Monoclinic Li3VGa2As3 from first principles

The starting structure is that of Li5TiAs3 (C2/c), with Ti replaced by V, and the Li on one of its sites replaced by Ga.

VASP relaxed the atoms and the lattice in PBE, with PBE PAW potentials (Li_sv, V_pv, Ga_d, As), a 520 eV cutoff, Gaussian smearing of 0.1 eV and 5×5×4 k-points along the computed cell's own vectors. The spins are collinear and spin–orbit coupling is left out, so no moment has an orbital part. An atom's moment is the part within a sphere round it, so the atoms' moments needn't add up to the cell's. In a test, such moments on V to Ni lay typically 0.2 to 0.4 μB from measured ordered moments. In a test, a search of spin orders like the one below ended with antiparallel spins for three in four known antiferromagnets, and with parallel ones for seven in eight ferromagnets.

Computing times, on virtual CPUs of a shared server
Method | k-points | Work | Runs | Total CPU time
PBE (VASP) | 5×5×4 | 1 cell of 18 atoms, relaxed | 4 | 2.8 h
A total includes any relaxation, mostly from another method's geometry, and further runs for band edges, spin states, other properties or references, whose cells and meshes can differ.

The PBE formation energy is against the pure elements, each relaxed by the same method, and has no fitted corrections. In a test on known compounds, such values lay typically 0.05 eV per atom from measured enthalpies, and over 0.18 in one case of ten. It doesn't show whether the crystal is stable against other compounds.

The crystal is monoclinic (C2/c). Its 18-atom cell in JSON:
{"lattice_angstrom": [[6.881, -3.1176, -0.2688], [6.881, 3.1176, -0.2688], [-3.0423, 0.0, 8.0748]], "species": ["Li", "Li", "Li", "Li", "Li", "Li", "V", "V", "Ga", "Ga", "Ga", "Ga", "As", "As", "As", "As", "As", "As"], "fractional": [[0.5809, 0.0817, 0.9226], [0.9183, 0.4191, 0.5774], [0.0817, 0.5809, 0.4226], [0.2494, 0.7506, 0.75], [0.7506, 0.2494, 0.25], [0.4191, 0.9183, 0.0774], [0.2391, 0.7609, 0.25], [0.7609, 0.2391, 0.75], [0.5826, 0.0878, 0.4177], [0.9122, 0.4174, 0.0823], [0.0878, 0.5826, 0.9177], [0.4174, 0.9122, 0.5823], [0.0, 0.0, 0.5], [0.3286, 0.3458, 0.1776], [0.0, 0.0, 0.0], [0.6714, 0.6542, 0.8224], [0.3458, 0.3286, 0.6776], [0.6542, 0.6714, 0.3224]]}

Spin moments in μB, in the same order of atoms:
PBE: 0.00 0.00 0.00 0.00 0.00 0.00 2.24 2.24 0.02 0.02 0.02 0.02 −0.05 −0.03 −0.05 −0.03 −0.03 −0.03

Property | Method and value
Net spin moment of the 18-atom cell | PBE gives 5.40 μB
Formation energy | PBE gives −0.344 eV/atom
Volume | PBE gives 18.96 Å³ per atom

In PBE the state given has parallel spins, and no gap or one of under 0.1 eV. Its spins started with sizes of 2.5 μB on V. The crystal was first relaxed from a start with parallel spins, and one other pattern of signs was then tried at that geometry. The first state is the one given. The other had antiparallel spins that cancel, and lay 60 meV per atom of V above it. An order that wasn't tried may lie lower. The relaxation kept the symmetry of the atoms and their starting spins. Any distortions of under 0.02 Å were then averaged out.